Tetragonal RuNiAg2 from first principles

RuNiAg2 was modelled from RuNiAl2 (P4/mmm; itself made from NiAl by substitution) by replacing Al by Ag.

PBE: plane-wave DFT (VASP), gave the structure
PET-OMat-S: machine-learned potential, relaxed for itself
RPBE: plane-wave DFT (our DFT code), relaxed for itself

Computing times, on virtual CPUs of a shared Intel Xeon (Granite Rapids) server
Method | k-points | One run
PBE (VASP) | 13×13×7 | not given
RPBE (our DFT code) | 13×13×7 | 1.9 min on 1 CPU
PET-OMat-S | n/a | under 1 s on 1 CPU
One run is the wall time to compute the 4-atom cell from scratch, at fixed geometry with those k-points, plus any analysis of its bands, orbitals and charges, which differs between methods.

The cell's proportions changed by 59% as it relaxed. A machine-learned potential finds that this structure, once disturbed, distorts and gains at least 15 meV per atom. The density of states is a broadened average over interpolated bands, and can be 20% or more from the value at the Fermi level itself. Bulk RuNiAg2 was computed with parallel spins. At its relaxed geometry under PBE, the lower of two antiparallel starts ends within 15 meV per magnetic atom, so the true order is left open.

The crystal is tetragonal (P4/mmm). Its primitive cell in fractional coordinates:
a, b, c = 2.707, 2.707, 8.224 Å; α, β, γ = 90°, 90°, 90°
Ag 0.5 0.5 0.2648
Ag 0.5 0.5 0.7352
Ni 0 0 0.5
Ru 0 0 0

Formation energy (eV/atom): PBE gives 0.476, PET-OMat-S gives 0.478, RPBE gives 0.478
Spin moment per atom (μB): PBE gives 0.45, RPBE gives 0.51
Volume per atom (Å³): PBE gives 15.07, PET-OMat-S gives 14.96, RPBE gives 15.60
Bulk modulus (GPa): PET-OMat-S gives 132
Density of states at E_F (states/eV per atom): PBE gives 1.14, RPBE gives 1.07

It has no band gap in PBE, and the states at the Fermi level are mainly Ni d and Ru d. All-electron PBEsol in the program FLEUR disagrees on the spin moment per atom, giving 0.00 μB.

At 0 K, PET-OMat-S finds it unstable, with imaginary vibration in a supercell of 64 atoms (down to 85i cm⁻¹). In PBE it is unstable against its elements.